Relaxed structures: AgInSe2

The Ag and In atoms of AgInSe2 were arranged in different patterns on the sites that they share. All patterns used one cell of 16 atoms with 8 of these sites, and the atoms and the lattice relaxed.

AgInSe2 (P4/mmm), relaxed in r2SCAN (VASP):
{"group": "P4/mmm", "cell": {"a": 4.013, "c": 5.568}, "sites": [["Ag", "1c", 0.5, 0.5, 0], ["In", "1b", 0, 0, 0.5], ["Se", "1a", 0, 0, 0], ["Se", "1d", 0.5, 0.5, 0.5]]}

AgInSe2 (P4/mmm), relaxed in PBEsol (VASP):
{"group": "P4/mmm", "cell": {"a": 3.971, "c": 5.512}, "sites": [["Ag", "1d", 0.5, 0.5, 0.5], ["In", "1a", 0, 0, 0], ["Se", "1b", 0, 0, 0.5], ["Se", "1c", 0.5, 0.5, 0]]}

AgInSe2 (Imma), relaxed in PBEsol (VASP):
{"group": "Imma", "cell": {"a": 7.867, "b": 11.177, "c": 7.894}, "sites": [["Ag", "4b", 0, 0, 0.5], ["Ag", "4d", 0.25, 0.25, 0.75], ["In", "4a", 0, 0, 0], ["In", "4c", 0.25, 0.25, 0.25], ["Se", "4e", 0, 0.25, 0.4933], ["Se", "4e", 0, 0.25, 0.993], ["Se", "8g", 0.25, 0.0009, 0.75]]}

AgInSe2 (Fd-3m), relaxed in PBEsol (VASP):
{"group": "Fd-3m", "origin": 2, "cell": {"a": 11.154}, "sites": [["Ag", "16d", 0, 0, 0.5], ["In", "16c", 0, 0, 0], ["Se", "32e", 0.0002, 0.0002, 0.7498]]}
